Relaxed structures: GaAlSb2

Films of GaAlSb2 with (010) faces were cut to different thicknesses. Each has the bulk's composition, and bare surfaces. Indices refer to the conventional cell of the ordered crystal (Pmc21). On the hexagonal axes of the simpler crystal in which Al and Ga aren't told apart, (010) is of the type {10-10}. The in-plane lattice was held at the bulk's, and all atoms relaxed.

The (010) surface of GaAlSb2 (Pmc21), 7.5 Å film, relaxed in r2SCAN (VASP):
8
Lattice="7.1578 0 0 0 4.3455 0 0 0 17.9852" pbc="T T F"
Sb 2.743 0 6.2
Al 0.303 0 7.099
Ga 3.369 2.173 7.633
Sb 6.112 2.173 7.756
Sb 2.533 2.173 10.229
Ga 6.948 2.173 10.352
Al 3.882 0 10.886
Sb 6.322 0 11.786

The (010) surface of GaAlSb2 (Pmc21), 7.5 Å film, relaxed in PBEsol (VASP):
8
Lattice="7.1268 0 0 0 4.3329 0 0 0 17.9852" pbc="T T F"
Sb 2.751 0 6.196
Al 0.328 0 7.151
Ga 3.328 2.166 7.65
Sb 6.067 2.166 7.76
Sb 2.503 2.166 10.225
Ga 6.891 2.166 10.335
Al 3.891 0 10.834
Sb 6.314 0 11.789

The (010) surface of GaAlSb2 (Pmc21), 15.0 Å film, relaxed in r2SCAN (VASP):
16
Lattice="7.1578 0 0 0 4.3455 0 0 0 25.4793" pbc="T T F"
Sb 2.792 0 6.188
Al 0.355 0 7.069
Ga 3.401 2.173 7.629
Sb 6.149 2.173 7.73
Sb 2.641 2.173 10.196
Ga 7.13 2.173 10.256
Al 3.529 0 11.458
Sb 6.216 0 11.495
Sb 2.637 0 13.984
Al 7.108 0 14.021
Ga 3.551 2.173 15.224
Sb 6.22 2.173 15.284
Sb 2.57 2.173 17.749
Ga 6.98 2.173 17.851
Al 3.934 0 18.41
Sb 6.371 0 19.291

The (010) surface of GaAlSb2 (Pmc21), 15.0 Å film, relaxed in PBEsol (VASP):
16
Lattice="7.1268 0 0 0 4.3329 0 0 0 25.4793" pbc="T T F"
Sb 2.803 0 6.202
Al 0.378 0 7.13
Ga 3.374 2.166 7.655
Sb 6.11 2.166 7.747
Sb 2.62 2.166 10.205
Ga 7.088 2.166 10.256
Al 3.51 0 11.464
Sb 6.19 0 11.496
Sb 2.626 0 13.984
Al 7.074 0 14.016
Ga 3.525 2.166 15.224
Sb 6.183 2.166 15.275
Sb 2.547 2.166 17.732
Ga 6.938 2.166 17.824
Al 3.942 0 18.349
Sb 6.366 0 19.277

The (010) surface of GaAlSb2 (Pmc21), 22.5 Å film, relaxed in r2SCAN (VASP):
24
Lattice="7.1578 0 0 0 4.3455 0 0 0 32.9735" pbc="T T F"
Sb 2.809 0 6.18
Al 0.372 0 7.055
Ga 3.417 2.173 7.622
Sb 6.162 2.173 7.708
Sb 2.652 2.173 10.186
Ga 7.141 2.173 10.231
Al 3.536 0 11.453
Sb 6.225 0 11.471
Sb 2.662 0 13.983
Al 7.138 0 13.99
Ga 3.558 2.173 15.233
Sb 6.226 2.173 15.242
Sb 2.647 2.173 17.731
Ga 7.137 2.173 17.74
Al 3.559 0 18.984
Sb 6.241 0 18.991
Sb 2.646 0 21.502
Al 7.115 0 21.521
Ga 3.562 2.173 22.742
Sb 6.231 2.173 22.788
Sb 2.584 2.173 25.266
Ga 6.996 2.173 25.351
Al 3.951 0 25.918
Sb 6.388 0 26.794

The (010) surface of GaAlSb2 (Pmc21), 22.5 Å film, relaxed in PBEsol (VASP):
24
Lattice="7.1268 0 0 0 4.3329 0 0 0 32.9735" pbc="T T F"
Sb 2.819 0 6.208
Al 0.393 0 7.131
Ga 3.388 2.166 7.662
Sb 6.124 2.166 7.744
Sb 2.634 2.166 10.21
Ga 7.103 2.166 10.251
Al 3.52 0 11.473
Sb 6.201 0 11.489
Sb 2.653 0 13.997
Al 7.105 0 14
Ga 3.539 2.166 15.24
Sb 6.195 2.166 15.248
Sb 2.631 2.166 17.725
Ga 7.102 2.166 17.734
Al 3.542 0 18.973
Sb 6.216 0 18.976
Sb 2.637 0 21.485
Al 7.083 0 21.501
Ga 3.54 2.166 22.723
Sb 6.198 2.166 22.764
Sb 2.561 2.166 25.23
Ga 6.951 2.166 25.312
Al 3.957 0 25.843
Sb 6.382 0 26.766
